Relaxed structures: Sr2Au6In

In Sr2Au6In, every Sr atom was replaced by Ca, Ba or La. Each began in the structure of Sr2Au6In, and the atoms and the lattice relaxed within its symmetry.

Sr2Au6In (Fm-3m), unstable to distortion according to a learned potential, relaxed in PBEsol (GPAW):
{"group": "Fm-3m", "cell": {"a": 9.427}, "sites": [["Au", "24e", 0, 0, 0.2852], ["In", "4a", 0, 0, 0], ["Sr", "8c", 0.25, 0.25, 0.25]]}

Ca2Au6In (Fm-3m), unstable to distortion according to a learned potential, relaxed in PBEsol (GPAW):
{"group": "Fm-3m", "cell": {"a": 9.276}, "sites": [["Au", "24e", 0, 0, 0.2841], ["Ca", "8c", 0.25, 0.25, 0.25], ["In", "4a", 0, 0, 0]]}

Ba2Au6In (Fm-3m), relaxed in PBEsol (GPAW):
{"group": "Fm-3m", "cell": {"a": 9.605}, "sites": [["Au", "24e", 0, 0, 0.2867], ["Ba", "8c", 0.25, 0.25, 0.25], ["In", "4a", 0, 0, 0]]}

La2Au6In (Fm-3m), unstable to distortion according to a learned potential, relaxed in PBEsol (GPAW):
{"group": "Fm-3m", "cell": {"a": 9.357}, "sites": [["Au", "24e", 0, 0, 0.285], ["In", "4a", 0, 0, 0], ["La", "8c", 0.25, 0.25, 0.25]]}

La2Au6In (Fm-3m), held on the lattice of Sr2Au6In, relaxed in r2SCAN (VASP):
{"group": "Fm-3m", "cell": {"a": 9.514}, "sites": [["Au", "24e", 0, 0, 0.2861], ["In", "4a", 0, 0, 0], ["La", "8c", 0.25, 0.25, 0.25]]}

La2Au6In (Fm-3m), held on the lattice of Sr2Au6In, relaxed in PBEsol (GPAW):
{"group": "Fm-3m", "cell": {"a": 9.427}, "sites": [["Au", "24e", 0, 0, 0.2854], ["In", "4a", 0, 0, 0], ["La", "8c", 0.25, 0.25, 0.25]]}
